Relaxed structures: Nb3Al5

One point defect at a time was put into Nb3Al5: Al vacancy (site 1 of 4); Al vacancy (site 2 of 4). The perfect cell has 32 atoms. Its lattice was held, and the atoms relaxed.

A neutral Al vacancy (site 1 of 4) in Nb3Al5 (Pmmm), 32-atom cell, relaxed in PBEsol (GPAW):
{"group": "Fmmm", "cell": {"a": 8.052, "b": 15.35, "c": 16.625}, "sites": [["Al", "4b", 0, 0, 0.5], ["Al", "8c", 0, 0.25, 0.25], ["Al", "8h", 0, 0.2494, 0], ["Al", "8i", 0, 0, 0.2469], ["Al", "16k", 0.25, 0.1247, 0.25], ["Al", "16m", 0, 0.1215, 0.1187], ["Al", "16m", 0, 0.1268, 0.3807], ["Nb", "16j", 0.25, 0.25, 0.1349], ["Nb", "16n", 0.2425, 0, 0.3659], ["Nb", "16o", 0.2466, 0.1226, 0]]}

A neutral Al vacancy (site 2 of 4) in Nb3Al5 (Pmmm), 32-atom cell, relaxed in PBEsol (GPAW):
{"group": "Fmmm", "cell": {"a": 8.052, "b": 15.35, "c": 16.625}, "sites": [["Al", "4a", 0, 0, 0], ["Al", "8c", 0, 0.25, 0.25], ["Al", "8h", 0, 0.2444, 0], ["Al", "8i", 0, 0, 0.2516], ["Al", "16m", 0, 0.124, 0.372], ["Al", "16m", 0, 0.1247, 0.1289], ["Al", "16o", 0.2363, 0.1209, 0.5], ["Nb", "16j", 0.25, 0.25, 0.1137], ["Nb", "16k", 0.25, 0.1251, 0.25], ["Nb", "16n", 0.2474, 0, 0.3824]]}
